Trigonal Hf2SbS from first principles

This crystal was derived from Ti2SbS (R3m) by replacing Ti by Hf.

Method
We optimised the atoms and lattice with plane-wave r2SCAN in our DFT code, keeping the symmetry. For comparison we relaxed it with PBEsol (our DFT code).

Computing times, on virtual CPUs of a shared AMD EPYC server
Method | k-points | One run
r2SCAN (our DFT code) | 11×11×11 | 98 s on 1 CPU
PBEsol (our DFT code) | 11×11×11 | 68 s on 1 CPU
OFR2 (VASP) | 11×11×11 | not given
r2SCAN+rVV10 (VASP) | 11×11×11 | not given
HSE06 (our DFT code) | 9×9×9 | 1.7 min on 8 CPUs
HSE12s+SOC (our DFT code) | 9×9×9 | 4.7 min on 16 CPUs
One run is the wall time to compute the 4-atom cell from scratch, at fixed geometry with those k-points, plus any analysis of its bands, orbitals and charges, which differs between methods.

The formation energy's elemental references include the S8 molecule. The plasma energy is the unscreened one, from the bands' slopes on the Fermi surface, which was sampled on a fine grid of its own, and not on the k-mesh. It is not the plasmon's energy, which is shifted by transitions between bands. Among metals that have been measured, Drude fits to optical data mostly come within 10% of such values for simple and noble metals. They are up to about 40% lower for transition metals and their compounds, and lower still for strongly correlated ones. The mean over directions is a root mean square. Spin-orbit coupling can matter with Hf: in tests on metals with 5d elements, it lowered the plasma energy by 5% typically and 17% at most. The resistivity is only the part that phonons cause in a perfect, ordered crystal, by the Boltzmann equation with harmonic phonons and no thermal expansion. In tests, half of 74 compounds measured 1.1 to 2 times r2SCAN's value, or 1.2 to 2.1 times PBEsol's, in part from their defects. A quarter measured more, carbides often several times as much, and a few about a third less than was computed. Spin-orbit coupling is left out, and can matter with Hf: in tests with Ta, W, Re, Ir and Pt, leaving it out put the resistivity 4 to 36% low. With a mean free path under about 3 nm a real metal's resistivity begins to saturate. That is left out, and may be why PBEsol puts titanium's and vanadium's about 25% high. Vanadium's is 60% high in r2SCAN, which makes its coupling too strong. The mean over directions is the inverse of the mean conductivity, and is near a polycrystal's value.

Structure
The crystal is trigonal (R3m). Its primitive cell in fractional coordinates:
a, b, c = 3.737, 3.737, 7.001 Å; α, β, γ = 105.48°, 105.48°, 60°
S 0.3973 0.3973 0.1918
Hf 0.9975 0.9975 0.9924
Hf 0.7992 0.7992 0.3976
Sb 0.5663 0.5663 0.699

Properties
Method | Formation energy (eV/atom) | Volume per atom (Å³) | Resistivity from phonons at 300 K (mean over directions), in μΩ cm | Drude plasma energy (mean over directions), in eV
r2SCAN | −0.959 | 20.14 | n/a | 4.88
PBEsol | −0.962 | 19.60 | 38.6 | 4.94

It has no band gap in r2SCAN, and the states at the Fermi level are mainly Hf d. It has none in HSE06 or HSE12s+SOC either.

Stability
At 0 K, PBEsol finds no imaginary vibration in a supercell of 256 atoms.